Computed properties of Ni4TiSi3 (R3)

Ni4TiSi3 was derived from Ni4GeSi3 (R3; itself made from NiSi by substitution) by replacing Ge by Ti.

How was it computed?
The DFT code relaxed the cell in PBE, with the DFT code's soft PAW datasets, plane waves to 420 eV, Gaussian smearing of 0.1 eV. A copy was also relaxed with the machine-learned potential MACE-MPA-0 and r2SCAN.

Computing times, on virtual CPUs of a shared Intel Xeon (Granite Rapids) server
Method | k-points | One run
PBE | 8×8×8 | 3 min on 1 CPU
r2SCAN | 8×8×8 | 3 min on 2 CPUs
MACE-MPA-0 | n/a | under 1 s on 1 CPU
One run is the wall time to compute the 8-atom cell from scratch, at fixed geometry with those k-points, plus any analysis of its bands, orbitals and charges, which differs between methods.

A machine-learned potential finds that this structure, once disturbed, distorts and gains at least 24 meV per atom. The density of states is a broadened average over interpolated bands, and can be 20% or more from the value at the Fermi level itself. The properties listed below are for a state with no moment on Ni.

Where are the atoms?
The crystal is trigonal (R3). Its primitive cell in POSCAR format:
Ni4TiSi3
1.0
0 3.5733 2.9205
-3.0946 -1.7867 2.9205
3.0946 -1.7867 2.9205
Si Ni Ti
3 4 1
Direct
0.6669 0.1508 0.3379
0.1508 0.3379 0.6669
0.3379 0.6669 0.1508
0.3554 0.8317 0.6255
0.8317 0.6255 0.3554
0.6255 0.3554 0.8317
0.1776 0.1776 0.1776
0.8541 0.8541 0.8541

What is known of its stability?
At 0 K, MACE-MPA-0 finds almost no stiffness against one strain.

What does the calculation predict?
Method | Formation energy (eV/atom) | Volume per atom (Å³) | Density of states at E_F (states/eV per atom)
PBE | −0.460 | 12.11 | 0.67
MACE-MPA-0 | −0.489 | 11.81 | n/a
r2SCAN | −0.435 | 11.75 | 0.63

It has no band gap in PBE, and the states at the Fermi level are mainly Ni d and Ti d. The tight-binding model GFN1-xTB has no result, as it failed a test of convergence.